Computed properties of Sm2S2Te (P-3m1)

This crystal was built from Nd2S2Te (P-3m1) by replacing Nd by Sm.

PBEsol: plane-wave DFT (our DFT code), gave the structure
PET-OMat-S: machine-learned potential, relaxed for itself
r2SCAN+D3(BJ): meta-GGA DFT (VASP), at the PBEsol geometry

Computing times, on virtual CPUs of a shared Intel Xeon (Granite Rapids) server
Method | k-points | One run
PBEsol (our DFT code) | 9×9×5 | 1.7 min on 2 CPUs
r2SCAN+D3(BJ) (VASP) | 9×9×5 | not given
HSE06+D3(BJ)-ATM (our DFT code) | 5×5×3 | 1.8 min on 6 CPUs
PET-OMat-S | n/a | under 1 s on 1 CPU
One run is the wall time to compute the 5-atom cell from scratch, at fixed geometry with those k-points, plus any analysis of its bands, orbitals and charges, which differs between methods.

The density of states is a broadened average over interpolated bands, and can be 20% or more from the value at the Fermi level itself. The formation energy's elemental references include the S8 molecule. PBEsol: Without U the 4f levels lie too near the Fermi level. r2SCAN+D3(BJ): Without U the 4f levels lie too near the Fermi level. Bulk Sm2S2Te was computed with parallel spins. At its relaxed geometry under PBEsol, the lower of two antiparallel starts ends within 15 meV per magnetic atom, so the true order is left open.

The crystal is trigonal (P-3m1). Its primitive cell in JSON:
{"lattice_angstrom": [[4.5653, 0.0, 0.0], [-2.2826, 3.9536, 0.0], [0.0, 0.0, 7.413]], "species": ["S", "S", "Te", "Sm", "Sm"], "fractional": [[0.3333, 0.6667, 0.6408], [0.6667, 0.3333, 0.3592], [0.0, 0.0, 0.0], [0.6667, 0.3333, 0.7332], [0.3333, 0.6667, 0.2668]]}

At 0 K, PBEsol finds no imaginary vibration at the zone centre.

Property | PBEsol | PET-OMat-S | r2SCAN+D3(BJ)
Formation energy (eV/atom) | −1.720 | −1.887 | n/a
Spin moment per atom (μB) | 2.00 | n/a | 2.00
Volume per atom (Å³) | 26.76 | 28.22 | n/a
Bulk modulus (GPa) | 51 | 58 | n/a
Density of states at E_F (states/eV per atom) | 3.07 | n/a | 1.88
Shear modulus (GPa) | 20 | 22 | n/a

It has no band gap in PBEsol, and the states at the Fermi level are mainly Sm f.